Orthorhombic Mg2Hf5Zr3Zn2 from first principles

This crystal was modelled from MgZr4Zn (P4/mmm) by replacing 62.5% of the Zr by Hf in an ordered pattern.

The geometry is from PBEsol (420 eV cutoff) under symmetry constraints. Values from the hybrid HSE06, the machine-learned potential PET-OMat-S and r2SCAN follow a separate relaxation.

Computing times, on virtual CPUs of a shared AMD EPYC server
Method | k-points | One run
PBEsol | 8×8×8 | 2.5 min on 2 CPUs
r2SCAN | 8×8×8 | 2.2 min on 2 CPUs
HSE06 | 8×8×8 | 2.4 min on 16 CPUs
HSEsol | 8×8×8 | 2.4 min on 16 CPUs
PET-OMat-S | n/a | under 1 s on 1 CPU
One run is the wall time to compute the 12-atom cell from scratch, at fixed geometry with those k-points, plus any analysis of its bands, orbitals and charges, which differs between methods.

HSE06 tends to make a metal's bands too wide and its moments too large, so a GGA is often nearer to measurement. The density of states is a broadened average over interpolated bands, and can be 20% or more from the value at the Fermi level itself.

data_Mg2Hf5Zr3Zn2
_symmetry_space_group_name_H-M 'Imm2'
_symmetry_Int_Tables_number 44
_cell_length_a 4.457
_cell_length_b 4.46
_cell_length_c 25.025
_cell_angle_alpha 90
_cell_angle_beta 90
_cell_angle_gamma 90
loop_
_atom_site_label
_atom_site_fract_x
_atom_site_fract_y
_atom_site_fract_z
Mg1 0 0 0.9995
Mg2 0 0 0.4995
Zn1 0 0.5 0.2504
Zn2 0.5 0 0.2502
Hf1 0 0 0.1776
Zr1 0 0 0.6794
Zr2 0 0 0.3215
Hf2 0 0 0.8232
Hf3 0 0.5 0.0941
Zr3 0.5 0 0.0927
Hf4 0 0.5 0.4061
Hf5 0.5 0 0.4059

Property | PBEsol | HSE06 | PET-OMat-S | r2SCAN
Formation energy (eV/atom) | −0.067 | −0.080 | −0.077 | −0.082
Volume per atom (Å³) | 20.73 | 21.56 | 21.60 | 21.32
Bulk modulus (GPa) | 87 | n/a | 73 | 87
Density of states within 0.4 eV of E_F (states/eV per atom) | 0.84 | 0.57 | n/a | 0.72
Shear modulus (GPa) | 42 | n/a | 33 | 45
Debye temperature from elasticity (K) | 261 | n/a | 232 | 270

It has no band gap in PBEsol, and the states at the Fermi level are mainly Hf d and Zr d. It has none in HSE06 or HSEsol either.

At 0 K, PBEsol finds no imaginary vibration at the zone centre. Its PBEsol energy of mixing from MgZr4Zn and MgHf4Zn in the P4/mmm structure is +8 meV/atom.